Relaxed structures: FeCoB2

One point defect at a time was put into FeCoB2: B vacancy (site 2 of 2); Co-on-B antisite (site 2 of 2); Co vacancy. The perfect cell has 32 atoms. Its lattice was held, and the atoms relaxed.

A neutral B vacancy (site 2 of 2) in FeCoB2 (Pmn21), 32-atom cell, spin-polarized, relaxed in PBE:
31
Lattice="0 5.3177 3.9558 0 -5.3177 3.9558 5.9825 0 -3.9558" pbc="T T T"
Fe 4.477 -0.361 -1.487
Co 4.476 -3.075 -0.486
B 5.975 -1.554 -0.468
B 2.998 -1.542 -0.476
Co 4.498 2.243 -0.486
B 5.976 3.775 -0.476
B 1.496 -1.203 0.478
B 4.494 -1.174 0.484
Fe 0.046 0.377 0.491
Fe 2.945 0.377 0.491
B 4.479 4.143 0.484
B 4.493 -3.786 1.495
Co 2.998 -2.259 1.491
B 4.481 1.532 1.495
B 1.496 1.599 1.47
Co 2.987 3.065 1.471
Co 5.976 3.058 1.491
B 0.006 1.179 2.446
B 2.985 1.179 2.446
B 2.991 -4.127 2.462
Fe 1.496 -0.396 2.515
Fe 4.497 -0.361 2.468
Co 1.496 -2.951 3.452
B 2.999 -1.554 3.487
Co 1.496 2.236 3.459
Fe 0.024 0.335 4.445
Fe 2.967 0.335 4.445
Co 0.004 -2.253 5.427
B 1.496 1.524 5.454
Fe 1.496 -0.368 6.431
B 0 1.19 6.418

A neutral Co-on-B antisite (site 2 of 2) in FeCoB2 (Pmn21), 32-atom cell, spin-polarized, relaxed in PBE:
32
Lattice="0 5.3177 3.9558 0 -5.3177 3.9558 5.9825 0 -3.9558" pbc="T T T"
Fe 5.947 0.37 -3.454
Fe 4.46 -0.372 -1.491
B 5.966 1.178 -1.494
Co 4.54 -3.049 -0.486
B 3.002 -1.544 -0.456
B 5.926 -1.537 -0.538
Co 4.434 2.268 -0.486
B 5.972 3.773 -0.456
B 1.496 -1.176 0.493
B 4.488 -1.177 0.488
Fe 3.026 0.37 0.502
Fe 5.864 0.455 0.458
B 4.485 4.14 0.488
B 4.477 -3.783 1.517
Co 2.977 -2.267 1.484
B 4.496 1.534 1.517
B 1.496 1.624 1.483
Co 5.866 -2.328 1.569
Co 3.108 2.99 1.569
B 2.986 -4.151 2.444
Fe 1.496 -0.277 2.372
Fe 4.514 -0.372 2.464
B 3.008 1.178 2.462
Co 1.496 -3.2 3.425
B 3.048 -1.537 3.418
Co 1.496 2.267 3.451
Fe 3.109 0.455 4.414
Co 1.496 -1.161 4.465
B 1.496 1.454 5.389
Co 0.014 3.051 5.44
B 0.005 1.167 6.4
Fe 1.496 -0.344 6.528

A neutral Co vacancy in FeCoB2 (Pmn21), 32-atom cell, spin-polarized, relaxed in PBE:
31
Lattice="0 5.3177 3.9558 0 -5.3177 3.9558 5.9825 0 -3.9558" pbc="T T T"
Fe 4.461 -0.36 -1.483
Co 4.536 -3.041 -0.465
B 2.987 -1.55 -0.486
Co 4.525 2.271 -0.52
B 1.501 -1.18 0.472
B 4.5 -1.198 0.493
Fe 0 0.396 0.518
Fe 2.999 0.361 0.494
B 4.482 4.138 0.472
B 4.495 -3.76 1.492
Co 3.005 -2.27 1.48
B 4.497 1.528 1.495
B 1.488 1.557 1.492
Co 2.977 3.048 1.48
B 0 1.226 2.429
B 2.985 -4.129 2.455
Fe 1.521 -0.36 2.473
Fe 4.51 -0.39 2.47
B 2.997 1.189 2.455
Co 1.458 2.271 3.436
Co 1.447 -3.041 3.491
B 0 -1.536 3.504
B 2.995 -1.55 3.47
B 0 3.782 3.501
B 1.483 -1.198 4.448
Fe 0 0.323 4.429
Fe 2.983 0.361 4.45
Co 0 3.068 5.449
B 1.486 1.528 5.451
Fe 1.473 -0.39 6.425
B 0 1.161 6.4
